Orthorhombic NbPtSi2 from first principles

NbPtSi2 was built from TiPtSi2 (Pmc21; itself made from TiSi by substitution) by replacing Ti by Nb.

Method
GPAW relaxed the cell in PBEsol, with GPAW's PBE PAW data sets, plane waves to 550 eV, Gaussian smearing of 0.1 eV. A copy was also relaxed with the machine-learned potential PET-OMAD-S.

Computing times, on virtual CPUs of a shared server
Method | k-points | One run
PBEsol (GPAW) | 11×10×9 | 3 min on 2 CPUs
PET-OMAD-S | n/a | under 1 s on 1 CPU
One run is the wall time to compute the 4-atom cell from scratch, at fixed geometry with those k-points, plus any analysis of its bands, orbitals and charges, which differs between methods.

A machine-learned potential finds that this structure, once disturbed, distorts and gains at least 40 meV per atom. The relaxed crystal lies within 0.1 Å of the higher symmetry P4/mmm. In a test of crystals so near a higher symmetry, about one in twenty had stopped over 1 meV per atom short of its minimum. The density of states is a broadened average over interpolated bands, and can be 20% or more from the value at the Fermi level itself. The Fermi velocity is from interpolated bands, which at times puts it 10 to 20% too low.

Properties
Property | Method and value
Formation energy (eV/atom) | PBEsol gives −0.548, PET-OMAD-S gives −0.611
Volume per atom (Å³) | PBEsol gives 14.40, PET-OMAD-S gives 14.28
Bulk modulus (GPa) | PET-OMAD-S gives 200
Density of states at E_F (states/eV per atom) | PBEsol gives 0.57
Mean Fermi velocity (10⁵ m/s) | PBEsol gives 4.9

It has no band gap in PBEsol.

Stability
At 0 K, PET-OMAD-S finds a vibration that is very soft or unstable.

Structure
The crystal is orthorhombic (Pmmm). Its primitive cell in extended XYZ format, in Å:
4
Lattice="0 3.2419 0 4.2259 0 0 0 0 -4.2039" pbc="T T T"
Si 0 0 -2.102
Si 2.113 0 0
Nb 2.113 1.621 -2.102
Pt 0 1.621 0